Relaxed structures: LiInO2

Biaxial strain was applied to LiInO2 in the (001) plane. Positive strain is tensile. The atoms and the rest of the lattice relaxed, so that the only stress is the imposed one.

LiInO2 (I41/amd), -2.4% biaxial strain in the (001) plane, relaxed in PBEsol (VASP):
{"group": "I4_1/amd", "origin": 2, "cell": {"a": 4.235, "c": 9.718}, "sites": [["In", "4b", 0, 0.25, 0.375], ["Li", "4a", 0, 0.25, 0.875], ["O", "8e", 0, 0.25, 0.1473]]}

LiInO2 (I41/amd), -1.2% biaxial strain in the (001) plane, relaxed in PBEsol (VASP):
{"group": "I4_1/amd", "origin": 2, "cell": {"a": 4.287, "c": 9.468}, "sites": [["In", "4b", 0, 0.25, 0.375], ["Li", "4a", 0, 0.25, 0.875], ["O", "8e", 0, 0.25, 0.1431]]}

LiInO2 (I41/amd), +2.4% biaxial strain in the (001) plane, other dimensions held, relaxed in PBEsol (VASP):
{"group": "I4_1/amd", "origin": 2, "cell": {"a": 4.443, "c": 9.268}, "sites": [["In", "4b", 0, 0.25, 0.375], ["Li", "4a", 0, 0.25, 0.875], ["O", "8e", 0, 0.25, 0.1415]]}
